Relaxed structures: CdZnO2

One point defect at a time was put into CdZnO2: Zn vacancy (site 2 of 2); Zn-on-Cd antisite (site 2 of 2). The perfect cell has 32 atoms. Its lattice was held, and the atoms relaxed.

CdZnO2 (R3m), relaxed in r2SCAN+rVV10:
{"group": "R3m", "cell": {"a": 3.346, "c": 33.987}, "sites": [["Cd", "3a", 0, 0, 0.756], ["Cd", "3a", 0, 0, 0.9975], ["O", "3a", 0, 0, 0.061], ["O", "3a", 0, 0, 0.3028], ["O", "3a", 0, 0, 0.5618], ["O", "3a", 0, 0, 0.8203], ["Zn", "3a", 0, 0, 0.2461], ["Zn", "3a", 0, 0, 0.5046]]}

A neutral Zn vacancy (site 2 of 2) in CdZnO2 (R3m), 32-atom cell, spin-polarized, relaxed in r2SCAN:
{"group": "R3m", "cell": {"a": 6.725, "c": 34.038}, "sites": [["Cd", "3a", 0, 0, 0.5033], ["Cd", "3a", 0, 0, 0.7435], ["Cd", "9b", 0.0005, 0.5002, 0.5024], ["Cd", "9b", 0.1672, 0.3344, 0.0772], ["O", "3a", 0, 0, 0.1968], ["O", "3a", 0, 0, 0.4403], ["O", "3a", 0, 0, 0.6791], ["O", "3a", 0, 0, 0.9332], ["O", "9b", 0.0001, 0.5001, 0.4389], ["O", "9b", 0.167, 0.334, 0.5307], ["O", "9b", 0.1673, 0.3346, 0.271], ["O", "9b", 0.1857, 0.3713, 0.0147], ["Zn", "3a", 0, 0, 0.2539], ["Zn", "9b", 0.0006, 0.5003, 0.9953], ["Zn", "9b", 0.1671, 0.3342, 0.5878]]}

A neutral Zn vacancy (site 2 of 2) in CdZnO2 (R3m), 32-atom cell, spin-polarized, relaxed in PBEsol:
{"group": "R3m", "cell": {"a": 6.708, "c": 33.941}, "sites": [["Cd", "3a", 0, 0, 0.2564], ["Cd", "3a", 0, 0, 0.4972], ["Cd", "9b", 0.0007, 0.5003, 0.2565], ["Cd", "9b", 0.1671, 0.3342, 0.8309], ["O", "3a", 0, 0, 0.0669], ["O", "3a", 0, 0, 0.3208], ["O", "3a", 0, 0, 0.56], ["O", "3a", 0, 0, 0.8032], ["O", "9b", 0.0005, 0.5002, 0.561], ["O", "9b", 0.0014, 0.5007, 0.0623], ["O", "9b", 0.0352, 0.5176, 0.3186], ["O", "9b", 0.167, 0.334, 0.1362], ["Zn", "3a", 0, 0, 0.7459], ["Zn", "9b", 0.0045, 0.5022, 0.7452], ["Zn", "9b", 0.1678, 0.3357, 0.3376]]}

A neutral Zn vacancy (site 2 of 2) in CdZnO2 (R3m), 32-atom cell, spin-polarized, relaxed in r2SCAN+rVV10:
{"group": "R3m", "cell": {"a": 6.691, "c": 33.987}, "sites": [["Cd", "3a", 0, 0, 0.7566], ["Cd", "3a", 0, 0, 0.9969], ["Cd", "9b", 0.0005, 0.5003, 0.7565], ["Cd", "9b", 0.167, 0.334, 0.331], ["O", "3a", 0, 0, 0.0599], ["O", "3a", 0, 0, 0.303], ["O", "3a", 0, 0, 0.5663], ["O", "3a", 0, 0, 0.8209], ["O", "9b", 0, 0.5, 0.061], ["O", "9b", 0.0004, 0.5002, 0.3023], ["O", "9b", 0.0012, 0.5006, 0.5623], ["O", "9b", 0.0348, 0.5174, 0.8189], ["Zn", "3a", 0, 0, 0.246], ["Zn", "9b", 0.0013, 0.5006, 0.2453], ["Zn", "9b", 0.167, 0.3341, 0.838]]}

A neutral Zn-on-Cd antisite (site 2 of 2) in CdZnO2 (R3m), 32-atom cell, relaxed in r2SCAN:
{"group": "R3m", "cell": {"a": 6.725, "c": 34.038}, "sites": [["Cd", "3a", 0, 0, 0.0034], ["Cd", "9b", 0.0002, 0.5001, 0.2445], ["Cd", "9b", 0.0024, 0.5012, 0.0008], ["O", "3a", 0, 0, 0.1859], ["O", "3a", 0, 0, 0.4382], ["O", "3a", 0, 0, 0.6957], ["O", "3a", 0, 0, 0.9395], ["O", "9b", 0.0002, 0.5001, 0.18], ["O", "9b", 0.0236, 0.5118, 0.9361], ["O", "9b", 0.1673, 0.3346, 0.7722], ["O", "9b", 0.1683, 0.3365, 0.0301], ["Zn", "3a", 0, 0, 0.2458], ["Zn", "3a", 0, 0, 0.4957], ["Zn", "3a", 0, 0, 0.7535], ["Zn", "9b", 0.1671, 0.3342, 0.0872], ["Zn", "9b", 0.1687, 0.3375, 0.8301]]}

A neutral Zn-on-Cd antisite (site 2 of 2) in CdZnO2 (R3m), 32-atom cell, relaxed in PBEsol:
{"group": "R3m", "cell": {"a": 6.708, "c": 33.941}, "sites": [["Cd", "3a", 0, 0, 0.9969], ["Cd", "9b", 0.167, 0.334, 0.0888], ["Cd", "9b", 0.1678, 0.3356, 0.3327], ["O", "3a", 0, 0, 0.0606], ["O", "3a", 0, 0, 0.3044], ["O", "3a", 0, 0, 0.5619], ["O", "3a", 0, 0, 0.8141], ["O", "9b", 0.0012, 0.5006, 0.5612], ["O", "9b", 0.0029, 0.5015, 0.3034], ["O", "9b", 0.1668, 0.3336, 0.1533], ["O", "9b", 0.1784, 0.3568, 0.3972], ["Zn", "3a", 0, 0, 0.2465], ["Zn", "3a", 0, 0, 0.5041], ["Zn", "3a", 0, 0, 0.7543], ["Zn", "9b", 0.0007, 0.5003, 0.2462], ["Zn", "9b", 0.0042, 0.5021, 0.5031]]}

A neutral Zn-on-Cd antisite (site 2 of 2) in CdZnO2 (R3m), 32-atom cell, relaxed in r2SCAN+rVV10:
{"group": "R3m", "cell": {"a": 6.691, "c": 33.987}, "sites": [["Cd", "3a", 0, 0, 0.9966], ["Cd", "9b", 0.1667, 0.3335, 0.089], ["Cd", "9b", 0.1678, 0.3355, 0.3327], ["O", "3a", 0, 0, 0.0603], ["O", "3a", 0, 0, 0.3042], ["O", "3a", 0, 0, 0.5617], ["O", "3a", 0, 0, 0.814], ["O", "9b", 0.0013, 0.5006, 0.5611], ["O", "9b", 0.0035, 0.5018, 0.3031], ["O", "9b", 0.1667, 0.3335, 0.1534], ["O", "9b", 0.1785, 0.357, 0.3972], ["Zn", "3a", 0, 0, 0.2465], ["Zn", "3a", 0, 0, 0.5043], ["Zn", "3a", 0, 0, 0.7543], ["Zn", "9b", 0.0009, 0.5004, 0.2461], ["Zn", "9b", 0.0044, 0.5022, 0.5033]]}
